Relaxed structures: TiO2

Shear strain was applied to TiO2 between [100] and [010]. The strain is the decrease of the right angle between them, in hundredths of a radian. Only the atoms relaxed in the strained cells.

TiO2 (P21/c), +1.5% shear strain between [100] and [010], relaxed in r2SCAN (our DFT code):
{"group": "P-1", "cell": {"a": 4.804, "b": 4.867, "c": 5.041, "alpha": 89.85, "beta": 80.13, "gamma": 89.14}, "sites": [["O", "2i", 0.0525, 0.7578, 0.9631], ["O", "2i", 0.0548, 0.7418, 0.4634], ["O", "2i", 0.4363, 0.3225, 0.852], ["O", "2i", 0.4369, 0.1782, 0.3528], ["Ti", "2i", 0.2227, 0.0554, 0.7156], ["Ti", "2i", 0.2234, 0.4464, 0.2135]]}

TiO2 (P21/c), +1.5% shear strain between [100] and [010], relaxed in PBEsol (our DFT code):
{"group": "P-1", "cell": {"a": 4.78, "b": 4.862, "c": 5.002, "alpha": 89.85, "beta": 79.95, "gamma": 89.14}, "sites": [["O", "2i", 0.055, 0.7584, 0.9689], ["O", "2i", 0.0573, 0.7411, 0.4697], ["O", "2i", 0.4346, 0.328, 0.8464], ["O", "2i", 0.4352, 0.1727, 0.3472], ["Ti", "2i", 0.2211, 0.056, 0.7144], ["Ti", "2i", 0.2217, 0.446, 0.2127]]}

TiO2 (P21/c), +1.5% shear strain between [100] and [010], relaxed in mBEEF (VASP):
{"group": "P-1", "cell": {"a": 4.814, "b": 4.858, "c": 5.052, "alpha": 89.85, "beta": 80.23, "gamma": 89.14}, "sites": [["O", "2i", 0.0513, 0.7575, 0.9612], ["O", "2i", 0.0537, 0.7422, 0.4613], ["O", "2i", 0.4369, 0.3199, 0.8542], ["O", "2i", 0.4372, 0.1812, 0.3549], ["Ti", "2i", 0.2242, 0.4483, 0.2117], ["Ti", "2i", 0.2249, 0.0548, 0.7134]]}

TiO2 (P21/c), +1.5% shear strain between [100] and [010], relaxed in LDA (CP2K):
{"group": "P-1", "cell": {"a": 4.731, "b": 4.824, "c": 4.943, "alpha": 89.85, "beta": 80.07, "gamma": 89.14}, "sites": [["O", "2i", 0.0572, 0.7585, 0.9736], ["O", "2i", 0.0596, 0.741, 0.4747], ["O", "2i", 0.4324, 0.3328, 0.8421], ["O", "2i", 0.4328, 0.1676, 0.3428], ["Ti", "2i", 0.2199, 0.0544, 0.7133], ["Ti", "2i", 0.2209, 0.4475, 0.2118]]}

TiO2 (P21/c), +3% shear strain between [100] and [010], relaxed in r2SCAN (our DFT code):
{"group": "P-1", "cell": {"a": 4.804, "b": 4.867, "c": 5.041, "alpha": 89.7, "beta": 80.12, "gamma": 88.28}, "sites": [["O", "2i", 0.0511, 0.7576, 0.9624], ["O", "2i", 0.0557, 0.7417, 0.4631], ["O", "2i", 0.4364, 0.3223, 0.8521], ["O", "2i", 0.4375, 0.1792, 0.3537], ["Ti", "2i", 0.2224, 0.0564, 0.7166], ["Ti", "2i", 0.2238, 0.4472, 0.2125]]}

TiO2 (P21/c), +3% shear strain between [100] and [010], relaxed in PBEsol (our DFT code):
{"group": "P-1", "cell": {"a": 4.781, "b": 4.862, "c": 5.002, "alpha": 89.7, "beta": 79.95, "gamma": 88.28}, "sites": [["O", "2i", 0.0537, 0.7581, 0.9682], ["O", "2i", 0.0582, 0.7409, 0.4697], ["O", "2i", 0.4346, 0.3278, 0.8465], ["O", "2i", 0.4357, 0.1735, 0.3481], ["Ti", "2i", 0.2209, 0.0569, 0.7152], ["Ti", "2i", 0.222, 0.4469, 0.2118]]}

TiO2 (P21/c), +3% shear strain between [100] and [010], relaxed in mBEEF (VASP):
{"group": "P-1", "cell": {"a": 4.814, "b": 4.858, "c": 5.052, "alpha": 89.7, "beta": 80.23, "gamma": 88.28}, "sites": [["O", "2i", 0.0498, 0.7574, 0.9608], ["O", "2i", 0.0548, 0.742, 0.461], ["O", "2i", 0.437, 0.3199, 0.8542], ["O", "2i", 0.4377, 0.182, 0.3556], ["Ti", "2i", 0.2245, 0.4491, 0.2109], ["Ti", "2i", 0.2246, 0.0561, 0.7145]]}

TiO2 (P21/c), +3% shear strain between [100] and [010], relaxed in LDA (CP2K):
{"group": "P-1", "cell": {"a": 4.732, "b": 4.824, "c": 4.943, "alpha": 89.7, "beta": 80.06, "gamma": 88.28}, "sites": [["O", "2i", 0.0558, 0.7582, 0.9728], ["O", "2i", 0.0607, 0.7408, 0.4749], ["O", "2i", 0.4323, 0.3327, 0.842], ["O", "2i", 0.4332, 0.1681, 0.3436], ["Ti", "2i", 0.2194, 0.0552, 0.714], ["Ti", "2i", 0.2215, 0.4484, 0.211]]}

TiO2 (P21/c), +4.5% shear strain between [100] and [010], relaxed in r2SCAN (our DFT code):
{"group": "P-1", "cell": {"a": 4.805, "b": 4.868, "c": 5.041, "alpha": 89.55, "beta": 80.12, "gamma": 87.42}, "sites": [["O", "2i", 0.0494, 0.7575, 0.9613], ["O", "2i", 0.0564, 0.7416, 0.4623], ["O", "2i", 0.4368, 0.3215, 0.8528], ["O", "2i", 0.4384, 0.1808, 0.3553], ["Ti", "2i", 0.2223, 0.0573, 0.7177], ["Ti", "2i", 0.2243, 0.448, 0.2115]]}

TiO2 (P21/c), +4.5% shear strain between [100] and [010], relaxed in PBEsol (our DFT code):
{"group": "P-1", "cell": {"a": 4.781, "b": 4.863, "c": 5.002, "alpha": 89.55, "beta": 79.95, "gamma": 87.42}, "sites": [["O", "2i", 0.0522, 0.7579, 0.9671], ["O", "2i", 0.059, 0.7408, 0.4693], ["O", "2i", 0.4349, 0.3269, 0.8471], ["O", "2i", 0.4367, 0.1752, 0.3497], ["Ti", "2i", 0.2207, 0.0579, 0.7162], ["Ti", "2i", 0.2224, 0.4478, 0.211]]}

TiO2 (P21/c), +4.5% shear strain between [100] and [010], relaxed in r2SCAN+D3(BJ) (our DFT code):
{"group": "P-1", "cell": {"a": 4.784, "b": 4.858, "c": 5.013, "alpha": 89.56, "beta": 80.23, "gamma": 87.42}, "sites": [["O", "2i", 0.0512, 0.7576, 0.9649], ["O", "2i", 0.0587, 0.7414, 0.4666], ["O", "2i", 0.4352, 0.3245, 0.8493], ["O", "2i", 0.4368, 0.1775, 0.3519], ["Ti", "2i", 0.2212, 0.0563, 0.7164], ["Ti", "2i", 0.2238, 0.449, 0.2108]]}

TiO2 (P21/c), +4.5% shear strain between [100] and [010], relaxed in mBEEF (VASP):
{"group": "P-1", "cell": {"a": 4.815, "b": 4.859, "c": 5.052, "alpha": 89.56, "beta": 80.23, "gamma": 87.42}, "sites": [["O", "2i", 0.0482, 0.7573, 0.96], ["O", "2i", 0.0557, 0.7419, 0.4603], ["O", "2i", 0.4371, 0.3196, 0.8545], ["O", "2i", 0.4384, 0.1831, 0.3566], ["Ti", "2i", 0.2241, 0.0572, 0.7157], ["Ti", "2i", 0.2252, 0.4499, 0.21]]}

TiO2 (P21/c), +4.5% shear strain between [100] and [010], relaxed in LDA (CP2K):
{"group": "P-1", "cell": {"a": 4.732, "b": 4.825, "c": 4.943, "alpha": 89.55, "beta": 80.06, "gamma": 87.42}, "sites": [["O", "2i", 0.0543, 0.758, 0.9717], ["O", "2i", 0.0617, 0.7406, 0.4749], ["O", "2i", 0.4324, 0.3323, 0.8421], ["O", "2i", 0.4337, 0.169, 0.3446], ["Ti", "2i", 0.219, 0.0561, 0.7147], ["Ti", "2i", 0.2221, 0.4494, 0.2102]]}
